FeIr4ZnGa2 (P4/mmm)

The starting structure is a calculated one from the Open Quantum Materials Database.

We optimised the atoms and lattice with plane-wave PBEsol in VASP, keeping the symmetry. We then ran the hybrid HSE06 (our DFT code) on the result.

Computing times, on virtual CPUs of a shared AMD EPYC server
Method | k-points | One run
PBEsol (VASP) | 8×8×6 | not given
r2SCAN (our DFT code) | 8×8×6 | 72 s on 1 CPU
HSE06 (our DFT code) | 8×8×6 | 1.8 min on 12 CPUs
HISS (our DFT code) | 8×8×6 | 76 s on 12 CPUs
PBEsol+DMFT (w2dynamics) | 8×8×6 | not given
One run is the wall time to compute the 8-atom cell from scratch, at fixed geometry with those k-points, plus any analysis of its bands, orbitals and charges, which differs between methods. DMFT's k-points and times are for primitive cells, which can have fewer atoms, and one run covers its bands and all the iterations of its loop.

The anisotropy is the energy with the spins across an axis, as a mean over such directions, less that with them along it. Here that axis is the crystal's main axis of symmetry. It is the spin-orbit part alone, with no dipolar or shape energy, for a perfectly ordered crystal at 0 K, from the magnetic force theorem on a finer k-mesh than the one listed (in the first method, 15×15×11). In tests on 17 metals, PBEsol gave the measured sign for 16, but came within a factor of two for only 10. HSE06 tends to make a metal's bands too wide and its moments too large, so a GGA is often nearer to measurement. Bulk FeIr4ZnGa2 was computed with parallel spins. At its relaxed geometry under PBEsol, the lower of two antiparallel starts ends about 50 meV per magnetic atom higher, and no other order was tried.

data_FeIr4ZnGa2
_symmetry_space_group_name_H-M 'P4/mmm'
_symmetry_Int_Tables_number 123
_cell_length_a 4.243
_cell_length_b 4.243
_cell_length_c 5.993
_cell_angle_alpha 90
_cell_angle_beta 90
_cell_angle_gamma 90
loop_
_atom_site_label
_atom_site_fract_x
_atom_site_fract_y
_atom_site_fract_z
Fe1 0 0 0
Zn1 0.5 0.5 0.5
Ga1 0 0 0.5
Ga2 0.5 0.5 0
Ir1 0 0.5 0.2473

Property | Method and value
Formation energy (eV/atom) | PBEsol gives −0.286
Spin moment per atom (μB) | PBEsol gives 0.53, HSE06 gives 0.56
Volume per atom (Å³) | PBEsol gives 13.49
Magnetocrystalline anisotropy (positive for an easy axis), in meV/atom | PBEsol gives −0.162

It has no band gap in PBEsol, and the states at the Fermi level are mainly Ir d and Fe d. It has none in HSE06 or HISS either. With levels on about a quarter more k-points along each axis than its usual fine mesh, PBEsol gives a magnetocrystalline anisotropy (positive for an easy axis) of −0.147 meV/atom. r2SCAN in our DFT code disagrees on the magnetocrystalline anisotropy (positive for an easy axis), giving −0.039 meV/atom. Dynamical mean-field theory (PBEsol+DMFT in w2dynamics; U = 6.6 eV and J = 0.82 eV on Fe d) describes the paramagnet at 600 K. Such results depend on U and J. The paramagnet is a bad metal, in which d electrons of Fe scatter too strongly to form quasiparticles, so it has no mass enhancement. It has unscreened d moments of up to 2.9 μB.

At 0 K, PBEsol in our DFT code finds no imaginary vibration at the zone centre, though the machine-learned potential SevenNet-l3i5 finds it unstable against strain.